Relaxed structures: SrIn5

One point defect at a time was put into SrIn5: Sr vacancy; Sr-on-In antisite (14-fold site); O interstitial. The perfect cell has 36 atoms. Its lattice was held, and the atoms relaxed.

SrIn5 (P6/mmm), relaxed in r2SCAN:
{"group": "P6/mmm", "cell": {"a": 5.206, "c": 7.092}, "sites": [["In", "1b", 0, 0, 0.5], ["In", "4h", "1/3", "2/3", 0.274], ["Sr", "1a", 0, 0, 0]]}

SrIn5 (P6/mmm), relaxed in PBEsol:
{"group": "P6/mmm", "cell": {"a": 5.171, "c": 6.913}, "sites": [["In", "1b", 0, 0, 0.5], ["In", "4h", "1/3", "2/3", 0.2689], ["Sr", "1a", 0, 0, 0]]}

SrIn5 (P6/mmm), relaxed in r2SCAN+rVV10:
{"group": "P6/mmm", "cell": {"a": 5.173, "c": 7.018}, "sites": [["In", "1b", 0, 0, 0.5], ["In", "4h", "1/3", "2/3", 0.2724], ["Sr", "1a", 0, 0, 0]]}

A neutral Sr vacancy in SrIn5 (P6/mmm), 36-atom cell, relaxed in r2SCAN:
{"group": "P-31m", "cell": {"a": 9.016, "c": 14.185}, "sites": [["In", "2e", 0, 0, 0.2707], ["In", "4h", "1/3", "2/3", 0.2545], ["In", "6k", 0, 0.2939, 0.4084], ["In", "6k", 0, 0.332, 0.8565], ["In", "6k", 0, 0.333, 0.1231], ["In", "6k", 0, 0.3547, 0.6407], ["Sr", "1a", 0, 0, 0], ["Sr", "2c", "1/3", "2/3", 0], ["Sr", "2d", "1/3", "2/3", 0.5]]}

A neutral Sr vacancy in SrIn5 (P6/mmm), 36-atom cell, relaxed in PBEsol:
{"group": "P-31m", "cell": {"a": 8.956, "c": 13.827}, "sites": [["In", "2e", 0, 0, 0.2339], ["In", "4h", "1/3", "2/3", 0.2469], ["In", "6k", 0, 0.2986, 0.9017], ["In", "6k", 0, 0.3326, 0.6296], ["In", "6k", 0, 0.3327, 0.3621], ["In", "6k", 0, 0.3539, 0.1399], ["Sr", "1b", 0, 0, 0.5], ["Sr", "2c", "1/3", "2/3", 0], ["Sr", "2d", "1/3", "2/3", 0.5]]}

A neutral Sr vacancy in SrIn5 (P6/mmm), 36-atom cell, relaxed in r2SCAN+rVV10:
{"group": "P-31m", "cell": {"a": 8.959, "c": 14.036}, "sites": [["In", "2e", 0, 0, 0.2705], ["In", "4h", "1/3", "2/3", 0.2544], ["In", "6k", 0, 0.293, 0.408], ["In", "6k", 0, 0.3319, 0.8574], ["In", "6k", 0, 0.333, 0.1233], ["In", "6k", 0, 0.3559, 0.6408], ["Sr", "1a", 0, 0, 0], ["Sr", "2c", "1/3", "2/3", 0], ["Sr", "2d", "1/3", "2/3", 0.5]]}

A neutral Sr-on-In antisite (14-fold site) in SrIn5 (P6/mmm), 36-atom cell, relaxed in r2SCAN:
{"group": "P6/mmm", "cell": {"a": 9.016, "c": 14.185}, "sites": [["In", "1b", 0, 0, 0.5], ["In", "2c", "1/3", "2/3", 0], ["In", "2d", "1/3", "2/3", 0.5], ["In", "12n", 0, 0.3333, 0.3895], ["In", "12n", 0, 0.3371, 0.1144], ["Sr", "1a", 0, 0, 0], ["Sr", "2e", 0, 0, 0.2584], ["Sr", "4h", "1/3", "2/3", 0.2526]]}

A neutral Sr-on-In antisite (14-fold site) in SrIn5 (P6/mmm), 36-atom cell, relaxed in PBEsol:
{"group": "P6/mmm", "cell": {"a": 8.956, "c": 13.827}, "sites": [["In", "1a", 0, 0, 0], ["In", "2c", "1/3", "2/3", 0], ["In", "2d", "1/3", "2/3", 0.5], ["In", "12n", 0, 0.3333, 0.1144], ["In", "12n", 0, 0.3362, 0.3824], ["Sr", "1b", 0, 0, 0.5], ["Sr", "2e", 0, 0, 0.2421], ["Sr", "4h", "1/3", "2/3", 0.2477]]}

A neutral Sr-on-In antisite (14-fold site) in SrIn5 (P6/mmm), 36-atom cell, relaxed in r2SCAN+rVV10:
{"group": "P6/mmm", "cell": {"a": 8.959, "c": 14.036}, "sites": [["In", "1b", 0, 0, 0.5], ["In", "2c", "1/3", "2/3", 0], ["In", "2d", "1/3", "2/3", 0.5], ["In", "12n", 0, 0.3333, 0.388], ["In", "12n", 0, 0.3369, 0.1157], ["Sr", "1a", 0, 0, 0], ["Sr", "2e", 0, 0, 0.258], ["Sr", "4h", "1/3", "2/3", 0.2526]]}

A neutral O interstitial in SrIn5 (P6/mmm), 36-atom cell, relaxed in r2SCAN:
{"group": "Cmmm", "cell": {"a": 9.016, "b": 15.617, "c": 14.185}, "sites": [["In", "4l", 0, 0.5, 0.2467], ["In", "8n", 0, 0.1485, 0.2468], ["In", "8o", 0.1658, 0, 0.1121], ["In", "8o", 0.1717, 0, 0.3629], ["In", "16r", 0.166, 0.3324, 0.3655], ["In", "16r", 0.1691, 0.3349, 0.1474], ["O", "2d", 0, 0, 0.5], ["Sr", "2b", 0, 0.5, 0], ["Sr", "2c", 0, 0.5, 0.5], ["Sr", "4i", 0, 0.1813, 0], ["Sr", "4j", 0, 0.16, 0.5]]}

A neutral O interstitial in SrIn5 (P6/mmm), 36-atom cell, relaxed in PBEsol:
{"group": "Cmmm", "cell": {"a": 8.956, "b": 15.512, "c": 13.827}, "sites": [["In", "4k", 0, 0, 0.2484], ["In", "8n", 0, 0.3357, 0.2498], ["In", "8o", 0.1642, 0.5, 0.1171], ["In", "8o", 0.1701, 0.5, 0.3528], ["In", "16r", 0.1656, 0.1675, 0.3713], ["In", "16r", 0.1685, 0.165, 0.1433], ["O", "2c", 0, 0.5, 0.5], ["Sr", "2a", 0, 0, 0], ["Sr", "2d", 0, 0, 0.5], ["Sr", "4i", 0, 0.3221, 0], ["Sr", "4j", 0, 0.3448, 0.5]]}

A neutral O interstitial in SrIn5 (P6/mmm), 36-atom cell, relaxed in r2SCAN+rVV10:
{"group": "Cmmm", "cell": {"a": 8.959, "b": 15.518, "c": 14.036}, "sites": [["In", "4l", 0, 0.5, 0.2475], ["In", "8n", 0, 0.1538, 0.2479], ["In", "8o", 0.1654, 0, 0.1142], ["In", "8o", 0.1708, 0, 0.3601], ["In", "16r", 0.1659, 0.3325, 0.3674], ["In", "16r", 0.1688, 0.3348, 0.1464], ["O", "2d", 0, 0, 0.5], ["Sr", "2b", 0, 0.5, 0], ["Sr", "2c", 0, 0.5, 0.5], ["Sr", "4i", 0, 0.1799, 0], ["Sr", "4j", 0, 0.1596, 0.5]]}
